Relaxed structures: TeO2

In TeO2, one Te atom in 8 was replaced by P, Cr or Ir. All runs used one cell of 24 atoms, in which the atoms and the lattice relaxed.

P substituting for Te in TeO2 (P41212), 1 in 8, spin-polarized, relaxed in HSE06:
{"group": "C2", "cell": {"a": 16.249, "b": 7.1, "c": 6.8, "beta": 110.34}, "sites": [["O", "4c", 0.0288, 0.5779, 0.2297], ["O", "4c", 0.0355, 0.983, 0.8624], ["O", "4c", 0.0764, 0.2269, 0.1449], ["O", "4c", 0.0928, 0.7152, 0.6354], ["O", "4c", 0.1489, 0.302, 0.7464], ["O", "4c", 0.1711, 0.7797, 0.255], ["O", "4c", 0.204, 0.425, 0.4211], ["O", "4c", 0.2112, 0.9413, 0.9168], ["P", "2a", 0, 0.1132, 0], ["Te", "2b", 0, 0.5483, 0.5], ["Te", "4c", 0.1133, 0.9987, 0.6804], ["Te", "4c", 0.128, 0.516, 0.1648], ["Te", "4c", 0.243, 0.4536, 0.7436]]}

P substituting for Te in TeO2 (P41212), 1 in 8, spin-polarized, relaxed in PBEsol:
{"group": "C2", "cell": {"a": 15.767, "b": 6.989, "c": 6.776, "beta": 111.35}, "sites": [["O", "4c", 0.0238, 0.5568, 0.2188], ["O", "4c", 0.0258, 0.9707, 0.8411], ["O", "4c", 0.0856, 0.2157, 0.1279], ["O", "4c", 0.0978, 0.7066, 0.6338], ["O", "4c", 0.1459, 0.3144, 0.7186], ["O", "4c", 0.1612, 0.7936, 0.2476], ["O", "4c", 0.2152, 0.9541, 0.9245], ["O", "4c", 0.2154, 0.4324, 0.4075], ["P", "2a", 0, 0.1003, 0], ["Te", "2b", 0, 0.5266, 0.5], ["Te", "4c", 0.1142, 0.9971, 0.6696], ["Te", "4c", 0.128, 0.521, 0.1447], ["Te", "4c", 0.2467, 0.4741, 0.7323]]}

P substituting for Te in TeO2 (P41212), 1 in 8, spin-polarized, relaxed in r2SCAN:
{"group": "C2", "cell": {"a": 16.135, "b": 6.991, "c": 6.749, "beta": 110.24}, "sites": [["O", "4c", 0.0257, 0.5734, 0.2229], ["O", "4c", 0.0321, 0.975, 0.8546], ["O", "4c", 0.0791, 0.2227, 0.139], ["O", "4c", 0.0946, 0.7093, 0.6322], ["O", "4c", 0.1502, 0.3063, 0.7447], ["O", "4c", 0.167, 0.7898, 0.2587], ["O", "4c", 0.2051, 0.4265, 0.4159], ["O", "4c", 0.2115, 0.9397, 0.9163], ["P", "2a", 0, 0.1071, 0], ["Te", "2b", 0, 0.538, 0.5], ["Te", "4c", 0.1142, 0.999, 0.674], ["Te", "4c", 0.1273, 0.5209, 0.1566], ["Te", "4c", 0.2446, 0.4649, 0.7404]]}

Cr substituting for Te in TeO2 (P41212), 1 in 8, spin-polarized, relaxed in HSE06:
{"group": "C2", "cell": {"a": 16.4, "b": 7.081, "c": 6.794, "beta": 110.34}, "sites": [["Cr", "2a", 0, 0.1091, 0], ["O", "4c", 0.0296, 0.5687, 0.23], ["O", "4c", 0.0316, 0.0081, 0.7898], ["O", "4c", 0.0902, 0.2396, 0.1354], ["O", "4c", 0.094, 0.6975, 0.6385], ["O", "4c", 0.1569, 0.2848, 0.7277], ["O", "4c", 0.1618, 0.8008, 0.2508], ["O", "4c", 0.2133, 0.4453, 0.4152], ["O", "4c", 0.2152, 0.9237, 0.919], ["Te", "2b", 0, 0.5381, 0.5], ["Te", "4c", 0.1229, 0.9847, 0.6814], ["Te", "4c", 0.1277, 0.5178, 0.1588], ["Te", "4c", 0.2453, 0.4554, 0.7372]]}

Cr substituting for Te in TeO2 (P41212), 1 in 8, spin-polarized, relaxed in PBEsol:
{"group": "C2", "cell": {"a": 15.795, "b": 6.895, "c": 6.736, "beta": 112.16}, "sites": [["Cr", "2a", 0, 0.0805, 0], ["O", "4c", 0.0223, 0.5483, 0.2156], ["O", "4c", 0.0253, 0.0084, 0.7654], ["O", "4c", 0.0967, 0.2229, 0.1258], ["O", "4c", 0.0998, 0.6859, 0.6362], ["O", "4c", 0.1451, 0.8194, 0.2248], ["O", "4c", 0.1564, 0.2955, 0.7075], ["O", "4c", 0.2204, 0.9283, 0.9232], ["O", "4c", 0.2238, 0.4586, 0.4085], ["Te", "2b", 0, 0.5123, 0.5], ["Te", "4c", 0.1241, 0.9879, 0.661], ["Te", "4c", 0.1259, 0.5183, 0.1364], ["Te", "4c", 0.2477, 0.9801, 0.2579]]}

Ir substituting for Te in TeO2 (P41212), 1 in 8, spin-polarized, relaxed in HSE06:
{"group": "C2", "cell": {"a": 15.725, "b": 7.077, "c": 6.969, "beta": 115.16}, "sites": [["Ir", "2a", 0, 0.039, 0], ["O", "4c", 0.0253, 0.5274, 0.2266], ["O", "4c", 0.029, 0.0504, 0.748], ["O", "4c", 0.0973, 0.6938, 0.6392], ["O", "4c", 0.1053, 0.2138, 0.1411], ["O", "4c", 0.1161, 0.8578, 0.161], ["O", "4c", 0.1782, 0.2736, 0.7092], ["O", "4c", 0.2191, 0.9317, 0.9256], ["O", "4c", 0.2288, 0.4626, 0.4193], ["Te", "2b", 0, 0.5246, 0.5], ["Te", "4c", 0.1247, 0.4837, 0.152], ["Te", "4c", 0.1249, 0.9969, 0.6595], ["Te", "4c", 0.2358, 0.9765, 0.2334]]}

Ir substituting for Te in TeO2 (P41212), 1 in 8, spin-polarized, relaxed in PBEsol:
{"group": "C2", "cell": {"a": 15.611, "b": 6.892, "c": 6.83, "beta": 114.93}, "sites": [["Ir", "2a", 0, 0.0314, 0], ["O", "4c", 0.0211, 0.525, 0.2132], ["O", "4c", 0.0233, 0.0414, 0.7361], ["O", "4c", 0.0997, 0.6822, 0.6397], ["O", "4c", 0.1076, 0.2097, 0.1391], ["O", "4c", 0.1181, 0.8487, 0.1667], ["O", "4c", 0.1675, 0.2862, 0.6999], ["O", "4c", 0.2208, 0.9296, 0.9241], ["O", "4c", 0.2297, 0.4735, 0.4142], ["Te", "2b", 0, 0.5042, 0.5], ["Te", "4c", 0.1236, 0.4966, 0.1312], ["Te", "4c", 0.1251, 0.9971, 0.6448], ["Te", "4c", 0.2383, 0.9921, 0.2376]]}

Ir substituting for Te in TeO2 (P41212), 1 in 8, spin-polarized, relaxed in r2SCAN:
{"group": "C2", "cell": {"a": 15.8, "b": 6.968, "c": 6.886, "beta": 114.86}, "sites": [["Ir", "2a", 0, 0.0358, 0], ["O", "4c", 0.0239, 0.5311, 0.2209], ["O", "4c", 0.0284, 0.0499, 0.7424], ["O", "4c", 0.0974, 0.6875, 0.6399], ["O", "4c", 0.1049, 0.2123, 0.1444], ["O", "4c", 0.1186, 0.8528, 0.1682], ["O", "4c", 0.1744, 0.2788, 0.7087], ["O", "4c", 0.218, 0.9263, 0.9218], ["O", "4c", 0.2273, 0.4679, 0.4173], ["Te", "2b", 0, 0.5146, 0.5], ["Te", "4c", 0.1239, 0.4908, 0.1438], ["Te", "4c", 0.1246, 0.9952, 0.6512], ["Te", "4c", 0.237, 0.9822, 0.2338]]}
